Crystal record: MoAg (P21/m)

The starting structure is that of Mo (Im-3m), with 1/2 of the Mo replaced by Ag in one ordered arrangement.

Structure relaxed by PBEsol in a DFT program. Relaxed separately: the machine-learned potential PET-OMat-S and r2SCAN.

Computing times, on virtual CPUs of a shared Intel Xeon (Granite Rapids) server
Method | k-points | One run
PBEsol | 13×9×6 | 1.9 min on 1 CPU
r2SCAN | 13×9×6 | 73 s on 1 CPU
PET-OMat-S | n/a | under 1 s on 1 CPU
One run is the wall time to compute the 4-atom cell from scratch, at fixed geometry with those k-points, plus any analysis of its bands, orbitals and charges, which differs between methods.

The density of states is a broadened average over interpolated bands, and can be 20% or more from the value at the Fermi level itself. The Fermi velocity is from interpolated bands, which at times puts it 10 to 20% too low.

The crystal is monoclinic (P21/m). Its primitive cell in POSCAR format:
MoAg
1.0
-2.6765 0 0.3274
0 -4.0942 0
1.1665 0 5.6941
Mo Ag
2 2
Direct
0.3221 0.25 0.8889
0.6779 0.75 0.1111
0.23 0.25 0.3788
0.77 0.75 0.6212

Property | PBEsol | PET-OMat-S | r2SCAN
Formation energy (eV/atom) | 0.385 | 0.398 | 0.435
Volume per atom (Å³) | 15.99 | 16.75 | 16.47
Bulk modulus (GPa) | n/a | 144 | n/a
Density of states at E_F (states/eV per atom) | 0.53 | n/a | 0.49
Highest phonon at Γ (cm⁻¹) | 229 | 219 | n/a
Mean Fermi velocity (10⁵ m/s) | 4.7 | n/a | 4.9

It has no band gap in PBEsol, and the states at the Fermi level are mainly Mo d. With 18×12×8 k-points in place of 13×9×6, PBEsol gives a mean Fermi velocity of 5.1 × 10⁵ m/s.

At 0 K, PBEsol finds no imaginary vibration at the zone centre. In PBEsol it is unstable against its elements.